Relaxed structures: Ca2GeSiN4

In Ca2GeSiN4, every Ca atom was replaced by Mg, Sr or Ba. Each began in the structure of Ca2GeSiN4, and the atoms and the lattice relaxed within its symmetry.

Sr2GeSiN4 (I-4), relaxed in HSE06 (VASP):
{"group": "I-4", "cell": {"a": 5.518, "c": 7.191}, "sites": [["Ge", "2b", 0, 0, 0.5], ["N", "8g", 0.1365, 0.7406, 0.371], ["Si", "2c", 0, 0.5, 0.25], ["Sr", "2a", 0, 0, 0], ["Sr", "2d", 0, 0.5, 0.75]]}

Sr2GeSiN4 (I-4), relaxed in PBEsol (Quantum ESPRESSO):
{"group": "I-4", "cell": {"a": 5.533, "c": 7.088}, "sites": [["Ge", "2b", 0, 0, 0.5], ["N", "8g", 0.1418, 0.7404, 0.3707], ["Si", "2c", 0, 0.5, 0.25], ["Sr", "2a", 0, 0, 0], ["Sr", "2d", 0, 0.5, 0.75]]}

Ba2GeSiN4 (I-4), relaxed in PBEsol (Quantum ESPRESSO):
{"group": "I-4", "cell": {"a": 5.688, "c": 7.395}, "sites": [["Ba", "2a", 0, 0, 0], ["Ba", "2d", 0, 0.5, 0.75], ["Ge", "2b", 0, 0, 0.5], ["N", "8g", 0.1159, 0.7408, 0.3711], ["Si", "2c", 0, 0.5, 0.25]]}

Sr2GeSiN4 (I-4), held on the lattice of Ca2GeSiN4, relaxed in HSE06 (VASP):
{"group": "I-4", "cell": {"a": 5.314, "c": 7.113}, "sites": [["Ge", "2b", 0, 0, 0.5], ["N", "8g", 0.1428, 0.7413, 0.3706], ["Si", "2c", 0, 0.5, 0.25], ["Sr", "2a", 0, 0, 0], ["Sr", "2d", 0, 0.5, 0.75]]}

Sr2GeSiN4 (I-4), held on the lattice of Ca2GeSiN4, relaxed in PBEsol (Quantum ESPRESSO):
{"group": "I-4", "cell": {"a": 5.327, "c": 7.01}, "sites": [["Ge", "2b", 0, 0, 0.5], ["N", "8g", 0.1479, 0.7412, 0.3702], ["Si", "2c", 0, 0.5, 0.25], ["Sr", "2a", 0, 0, 0], ["Sr", "2d", 0, 0.5, 0.75]]}
